Ta4SnC2P (P-6m2)

Ta4SnC2P was modelled from Ta4InC2P (P-6m2) by replacing In by Sn.

The geometry is from r2SCAN (our DFT code, 500 eV cutoff) under symmetry constraints. Values from the hybrid HSE06 (our DFT code) and PBEsol (our DFT code) follow a separate relaxation.

Computing times, on virtual CPUs of a shared AMD EPYC server
Method | k-points | One run
r2SCAN (our DFT code) | 14×14×3 | 47 s on 1 CPU
PBEsol (our DFT code) | 14×14×3 | 34 s on 1 CPU
MS-B86bl (VASP) | 14×14×3 | not given
LAK (VASP) | 14×14×3 | not given
HSE06 (our DFT code) | 11×11×3 | 77 s on 6 CPUs
HSEsol (our DFT code) | 11×11×3 | 56 s on 6 CPUs
One run is the wall time to compute the 8-atom cell from scratch, at fixed geometry with those k-points, plus any analysis of its bands, orbitals and charges, which differs between methods.

The formation energy's elemental references include diamond-cubic C and orthorhombic P. The resistivity is only the part that phonons cause in a perfect, ordered crystal, by the Boltzmann equation with harmonic phonons and no thermal expansion. In tests, half of 74 compounds measured 1.1 to 2 times r2SCAN's value, or 1.2 to 2.1 times PBEsol's, in part from their defects. A quarter measured more, carbides often several times as much, and a few about a third less than was computed. Spin-orbit coupling is left out, and can matter with Ta: in tests with Ta, W, Re, Ir and Pt, leaving it out put the resistivity 4 to 36% low. The mean over directions is the inverse of the mean conductivity, and is near a polycrystal's value. HSE06 tends to make a metal's bands too wide and its moments too large, so a GGA is often nearer to measurement.

Property | Method and value
Formation energy (eV/atom) | r2SCAN gives −0.640, HSE06 gives −0.681, PBEsol gives −0.655
Volume per atom (Å³) | r2SCAN gives 14.59, HSE06 gives 14.48, PBEsol gives 14.33
Resistivity from phonons at 300 K (mean over directions), in μΩ cm | r2SCAN gives 25.4, PBEsol gives 21.5
Bulk modulus (GPa) | HSE06 gives 218, PBEsol gives 213

It has no band gap in r2SCAN, and the states at the Fermi level are mainly Ta d. It has none in HSE06 or HSEsol either.

At 0 K, r2SCAN finds no imaginary vibration in a supercell of 400 atoms.

The crystal is hexagonal, P-6m2 (No. 187), with a = 3.273 Å, c = 12.584 Å. Its sites are C 2h (1/3, 2/3, 0.2689); P 1b (0, 0, 1/2); Sn 1e (2/3, 1/3, 0); Ta 2i (2/3, 1/3, 0.3634), 2g (0, 0, 0.1826).